Relaxed structures: PtAu

Films of PtAu with (10-10) faces were cut to different thicknesses. Each has the bulk's composition, and bare surfaces. The in-plane lattice was held at the bulk's, and all atoms relaxed.

PtAu (P63/mmc), relaxed in r2SCAN+SOC:
{"group": "P6_3/mmc", "cell": {"a": 2.812, "c": 9.505}, "sites": [["Au", "2a", 0, 0, 0], ["Pt", "2c", "1/3", "2/3", 0.25]]}

The (10-10) surface of PtAu (P63/mmc), 7.3 Å film, relaxed in r2SCAN:
12
Lattice="2.8099 0 0 0 9.5585 0 0 0 19.451" pbc="T T F"
Au 1.405 0 7.135
Au 1.405 4.779 7.135
Pt 0 2.39 7.401
Pt 0 7.169 7.401
Au 0 0 9.726
Pt 1.405 2.39 9.726
Au 0 4.779 9.726
Pt 1.405 7.169 9.726
Pt 0 2.39 12.05
Pt 0 7.169 12.05
Au 1.405 0 12.316
Au 1.405 4.779 12.316

The (10-10) surface of PtAu (P63/mmc), 7.3 Å film, relaxed in PBEsol:
12
Lattice="2.7933 0 0 0 9.4548 0 0 0 19.451" pbc="T T F"
Au 1.397 0 7.176
Au 1.397 4.727 7.176
Pt 0 2.364 7.411
Pt 0 7.091 7.411
Au 0 0 9.726
Pt 1.397 2.364 9.726
Au 0 4.727 9.726
Pt 1.397 7.091 9.725
Pt 0 2.364 12.04
Pt 0 7.091 12.04
Au 1.397 0 12.275
Au 1.397 4.728 12.275

The (10-10) surface of PtAu (P63/mmc), 9.7 Å film, relaxed in r2SCAN:
16
Lattice="2.8099 0 0 0 9.5585 0 0 0 21.8702" pbc="T T F"
Au 1.405 0 7.12
Au 1.405 4.779 7.12
Pt 0 2.39 7.424
Pt 0 7.169 7.425
Au 0 0 9.676
Au 0 4.779 9.676
Pt 1.405 2.39 9.783
Pt 1.405 7.169 9.784
Pt 0 2.39 12.086
Pt 0 7.169 12.087
Au 1.405 0 12.194
Au 1.405 4.779 12.194
Pt 1.405 2.39 14.445
Pt 1.405 7.169 14.446
Au 0 0 14.75
Au 0 4.78 14.75

The (10-10) surface of PtAu (P63/mmc), 9.7 Å film, relaxed in PBEsol:
16
Lattice="2.7933 0 0 0 9.4548 0 0 0 21.8702" pbc="T T F"
Au 1.397 0 7.166
Au 1.397 4.727 7.166
Pt 0 2.364 7.442
Pt 0 7.091 7.443
Au 0 0 9.689
Au 0 4.727 9.689
Pt 1.397 2.364 9.787
Pt 1.397 7.091 9.787
Pt 0 2.364 12.083
Pt 0 7.091 12.084
Au 1.397 0 12.181
Au 1.397 4.727 12.181
Pt 1.397 2.364 14.427
Pt 1.397 7.091 14.428
Au 0 0 14.705
Au 0 4.728 14.705

The (10-10) surface of PtAu (P63/mmc), 12.1 Å film, relaxed in r2SCAN:
20
Lattice="2.8099 0 0 0 9.5585 0 0 0 24.2893" pbc="T T F"
Au 1.405 0 7.089
Au 1.405 4.779 7.089
Pt 0 2.39 7.432
Pt 0 7.169 7.432
Au 0 0 9.635
Au 0 4.779 9.635
Pt 1.405 2.39 9.811
Pt 1.405 7.169 9.811
Au 1.405 0 12.145
Pt 0 2.39 12.145
Au 1.405 4.779 12.145
Pt 0 7.169 12.145
Pt 1.405 2.39 14.478
Pt 1.405 7.169 14.478
Au 0 0 14.654
Au 0 4.779 14.654
Pt 0 2.39 16.857
Pt 0 7.169 16.857
Au 1.405 0 17.2
Au 1.405 4.779 17.2

The (10-10) surface of PtAu (P63/mmc), 12.1 Å film, relaxed in PBEsol:
20
Lattice="2.7933 0 0 0 9.4548 0 0 0 24.2893" pbc="T T F"
Au 1.397 0 7.144
Au 1.397 4.727 7.144
Pt 0 2.364 7.464
Pt 0 7.091 7.464
Au 0 0 9.658
Au 0 4.727 9.658
Pt 1.397 2.364 9.824
Pt 1.397 7.091 9.824
Au 1.397 0 12.145
Pt 0 2.364 12.145
Au 1.397 4.727 12.145
Pt 0 7.091 12.145
Pt 1.397 2.364 14.465
Pt 1.397 7.091 14.465
Au 0 0 14.631
Au 0 4.727 14.631
Pt 0 2.364 16.825
Pt 0 7.091 16.826
Au 1.397 0 17.146
Au 1.397 4.727 17.146

The (10-10) surface of PtAu (P63/mmc), 14.5 Å film, relaxed in r2SCAN:
24
Lattice="2.8099 0 0 0 9.5585 0 0 0 26.7084" pbc="T T F"
Au 1.405 0 7.07
Au 1.405 4.779 7.07
Pt 0 2.39 7.43
Pt 0 7.169 7.43
Au 0 0 9.605
Au 0 4.779 9.605
Pt 1.405 2.39 9.818
Pt 1.405 7.169 9.818
Au 1.405 0 12.105
Au 1.405 4.779 12.105
Pt 0 2.39 12.168
Pt 0 7.169 12.168
Pt 1.405 2.39 14.54
Pt 1.405 7.169 14.54
Au 0 0 14.604
Au 0 4.779 14.604
Pt 0 2.39 16.891
Pt 0 7.169 16.891
Au 1.405 0 17.103
Au 1.405 4.779 17.103
Pt 1.405 2.39 19.279
Pt 1.405 7.169 19.279
Au 0 0 19.639
Au 0 4.779 19.639

The (10-10) surface of PtAu (P63/mmc), 14.5 Å film, relaxed in PBEsol:
24
Lattice="2.7933 0 0 0 9.4548 0 0 0 26.7084" pbc="T T F"
Au 1.397 0 7.138
Au 1.397 4.727 7.138
Pt 0 2.364 7.471
Pt 0 7.091 7.471
Au 0 0 9.642
Au 0 4.727 9.642
Pt 1.397 2.364 9.838
Pt 1.397 7.091 9.838
Au 1.397 0 12.117
Au 1.397 4.727 12.117
Pt 0 2.364 12.176
Pt 0 7.091 12.175
Pt 1.397 2.364 14.533
Pt 1.397 7.091 14.533
Au 0 0 14.592
Au 0 4.727 14.592
Pt 0 2.364 16.87
Pt 0 7.091 16.87
Au 1.397 0 17.066
Au 1.397 4.727 17.066
Pt 1.397 2.364 19.238
Pt 1.397 7.091 19.238
Au 0 0 19.57
Au 0 4.727 19.57

The (10-10) surface of PtAu (P63/mmc), 14.5 Å film, relaxed in r2SCAN+SOC:
24
Lattice="2.8119 0 0 0 9.5046 0 0 0 26.7084" pbc="T T F"
Au 1.406 0 7.077
Au 1.406 4.752 7.077
Pt 0 2.376 7.432
Pt 0 7.128 7.432
Au 0 0 9.609
Au 0 4.752 9.609
Pt 1.406 2.376 9.812
Pt 1.406 7.128 9.812
Au 1.406 0 12.107
Au 1.406 4.752 12.107
Pt 0 2.376 12.167
Pt 0 7.128 12.167
Pt 1.406 2.376 14.541
Pt 1.406 7.128 14.541
Au 0 0 14.602
Au 0 4.752 14.602
Pt 0 2.376 16.897
Pt 0 7.128 16.897
Au 1.406 0 17.099
Au 1.406 4.752 17.099
Pt 1.406 2.376 19.277
Pt 1.406 7.128 19.277
Au 0 0 19.631
Au 0 4.752 19.631
